Crystal record: Pb3Zn3SSe5 (P3m1)

Pb3Zn3SSe5 was built from Cd3Zn3SSe5 (P3m1; itself made from CdSe by substitution) by replacing Cd by Pb.

The geometry is from PBEsol (VASP, 450 eV cutoff) under symmetry constraints. Single-point runs followed with the hybrid HSE06 (VASP). Values from the machine-learned potential PET-OMAD-S follow a separate relaxation.

Computing times, on virtual CPUs of a shared server
Method | k-points | One run
PBEsol (VASP) | 8×8×1 | 3.2 min on 2 CPUs
HSE06 (VASP) | 4×4×1 | 8.5 min on 6 CPUs
PET-OMAD-S | n/a | under 1 s on 1 CPU
One run is the wall time to compute the 12-atom cell from scratch, at fixed geometry with those k-points, plus any analysis of its bands, orbitals and charges, which differs between methods.

A machine-learned potential finds that this structure, once disturbed, distorts and gains at least 61 meV per atom. The HSE06 k-mesh misses a band edge, which was reached by a step of 0.17 eV along the PBEsol bands. Spin-orbit coupling is left out of the properties listed below, though the crystal holds Pb. The formation energy's elemental references include the S8 molecule.

The crystal is trigonal (P3m1). Its primitive cell in extended XYZ format, in Å:
12
Lattice="4.0351 0 0 -2.0176 3.4945 0 0 0 23.8758" pbc="T T T"
S 0 2.33 19.298
Zn 0 2.33 16.891
Zn 2.018 1.165 19.788
Zn 0 2.33 23.039
Se 2.018 1.165 6.489
Se 0 2.33 1.698
Se 2.018 1.165 16.145
Se 0 2.33 11.268
Se 2.018 1.165 22.358
Pb 2.018 1.165 3.278
Pb 0 2.33 8.08
Pb 2.018 1.165 12.871

Pb has 4 Se at 2.82 to 3.27 Å.

Property | PBEsol | HSE06 | PET-OMAD-S
Band gap (eV) | 0.23 | 0.72 | n/a
Formation energy (eV/atom) | −0.462 | n/a | −0.474
Volume per atom (Å³) | 28.06 | n/a | 27.96

Local-orbital RPBE in the program SIESTA disagrees on the volume per atom, giving 31.26 Å³.

At 0 K, PET-OMAD-S finds it unstable, with imaginary vibration at the zone centre (down to 26i cm⁻¹).